Relaxed structures: GaAl5PAs5

Biaxial strain was applied to GaAl5PAs5 in the (0001) plane. Positive strain is tensile. The atoms and the rest of the lattice relaxed, so that the only stress is the imposed one.

GaAl5PAs5 (P3m1), -0.75% biaxial strain in the (0001) plane, relaxed in PBE (VASP):
{"group": "P3m1", "cell": {"a": 3.714, "c": 18.333}, "sites": [["Al", "1a", 0, 0, 0.161], ["Al", "1a", 0, 0, 0.3285], ["Al", "1a", 0, 0, 0.6739], ["Al", "1a", 0, 0, 0.8402], ["Al", "1a", 0, 0, 0.9956], ["As", "1b", "1/3", "2/3", 0.2452], ["As", "1b", "1/3", "2/3", 0.5902], ["As", "1c", "2/3", "1/3", 0.0794], ["As", "1c", "2/3", "1/3", 0.4114], ["As", "1c", "2/3", "1/3", 0.7561], ["Ga", "1a", 0, 0, 0.501], ["P", "1b", "1/3", "2/3", 0.9175]]}

GaAl5PAs5 (P3m1), -1.5% biaxial strain in the (0001) plane, relaxed in PBE (VASP):
{"group": "P3m1", "cell": {"a": 3.686, "c": 18.448}, "sites": [["Al", "1a", 0, 0, 0.161], ["Al", "1a", 0, 0, 0.3288], ["Al", "1a", 0, 0, 0.6738], ["Al", "1a", 0, 0, 0.8403], ["Al", "1a", 0, 0, 0.9952], ["As", "1b", "1/3", "2/3", 0.2453], ["As", "1b", "1/3", "2/3", 0.59], ["As", "1c", "2/3", "1/3", 0.0794], ["As", "1c", "2/3", "1/3", 0.4117], ["As", "1c", "2/3", "1/3", 0.756], ["Ga", "1a", 0, 0, 0.501], ["P", "1b", "1/3", "2/3", 0.9175]]}

GaAl5PAs5 (P3m1), -2.25% biaxial strain in the (0001) plane, relaxed in PBE (VASP):
{"group": "P3m1", "cell": {"a": 3.658, "c": 18.605}, "sites": [["Al", "1a", 0, 0, 0.1613], ["Al", "1a", 0, 0, 0.3292], ["Al", "1a", 0, 0, 0.6733], ["Al", "1a", 0, 0, 0.8405], ["Al", "1a", 0, 0, 0.9947], ["As", "1b", "1/3", "2/3", 0.2456], ["As", "1b", "1/3", "2/3", 0.5897], ["As", "1c", "2/3", "1/3", 0.0793], ["As", "1c", "2/3", "1/3", 0.412], ["As", "1c", "2/3", "1/3", 0.7558], ["Ga", "1a", 0, 0, 0.5011], ["P", "1b", "1/3", "2/3", 0.9174]]}

GaAl5PAs5 (P3m1), -2.25% biaxial strain in the (0001) plane, other dimensions held, relaxed in PBE (VASP):
{"group": "P3m1", "cell": {"a": 3.658, "c": 18.231}, "sites": [["Al", "1a", 0, 0, 0.1612], ["Al", "1a", 0, 0, 0.3288], ["Al", "1a", 0, 0, 0.6737], ["Al", "1a", 0, 0, 0.8401], ["Al", "1a", 0, 0, 0.9954], ["As", "1b", "1/3", "2/3", 0.2455], ["As", "1b", "1/3", "2/3", 0.5897], ["As", "1c", "2/3", "1/3", 0.0794], ["As", "1c", "2/3", "1/3", 0.412], ["As", "1c", "2/3", "1/3", 0.7559], ["Ga", "1a", 0, 0, 0.501], ["P", "1b", "1/3", "2/3", 0.9174]]}
